Computed properties of Fe2CuCo2NiCd2 (P-4m2)

Fe2CuCo2NiCd2 was modelled from Fe2IrCo2NiGa2 (P-4m2) by replacing Ir by Cu, then replacing Ga by Cd.

How was it computed?
Structure relaxed by PBEsol in our DFT code. Also run on that structure: r2SCAN (VASP). Relaxed separately: the machine-learned potential SevenNet-l3i5.

Computing times, on virtual CPUs of a shared AMD EPYC server
Method | k-points | One run
PBEsol (our DFT code) | 10×10×5 | 2.1 min on 1 CPU
r2SCAN (VASP) | 10×10×5 | not given
MGGAC (VASP) | 10×10×5 | not given
SevenNet-l3i5 | n/a | under 1 s on 1 CPU
PBEsol+DMFT (w2dynamics) | 10×10×6 | not given
One run is the wall time to compute the 8-atom cell from scratch, at fixed geometry with those k-points, plus any analysis of its bands, orbitals and charges, which differs between methods. DMFT's k-points and times are for primitive cells, which can have fewer atoms, and one run covers its bands and all the iterations of its loop.

Bulk Fe2CuCo2NiCd2 (Fe2CuCo2NiCd2) was computed with parallel spins. At its relaxed geometry under PBEsol, one antiparallel start ends about 45 meV per magnetic atom higher, and no other order was tried. The k-mesh alone can make changes of about 3% in the density of states, so its trend here is hardly resolved.

Where are the atoms?
The crystal is tetragonal (P-4m2). Its primitive cell in extended XYZ format, in Å:
8
Lattice="3.8559 0 0 0 3.8559 0 0 0 6.8708" pbc="T T T"
Fe 0 1.928 1.639
Fe 1.928 0 5.232
Co 0 0 0
Co 1.928 1.928 3.435
Ni 1.928 1.928 0
Cd 0 1.928 5.156
Cd 1.928 0 1.715
Cu 0 0 3.435

What does the calculation predict?
Property | PBEsol | SevenNet-l3i5 | r2SCAN
Formation energy (eV/atom) | 0.228 | 0.201 | n/a
Spin moment per atom (μB) | 1.07 | n/a | 1.22
Volume per atom (Å³) | 12.77 | 13.63 | n/a
Bulk modulus (GPa) | n/a | 131 | n/a

It has no band gap in PBEsol, and the states at the Fermi level are mainly Co d and Fe d. Local-orbital LDA in the program CP2K has no result, as it didn't converge within the allowed steps. The hybrid HSE06 in our DFT code has no result, as it relaxes the crystal to another structure. Dynamical mean-field theory (PBEsol+DMFT in w2dynamics; U = 7.3 eV and J = 0.88 eV on Co d; U = 6.6 eV and J = 0.82 eV on Fe d; U = 8.5 eV and J = 0.93 eV on Ni d) describes the paramagnet at 600 K. Such results depend on U and J. The paramagnet is a bad metal, in which d electrons of Fe scatter too strongly to form quasiparticles, so it has no mass enhancement. It has unscreened d moments of up to 2.4 μB.

What is known of its stability?
At 0 K, SevenNet-l3i5 finds it unstable, with imaginary vibration in a supercell of 64 atoms (down to 30i cm⁻¹). In PBEsol it is unstable against its elements.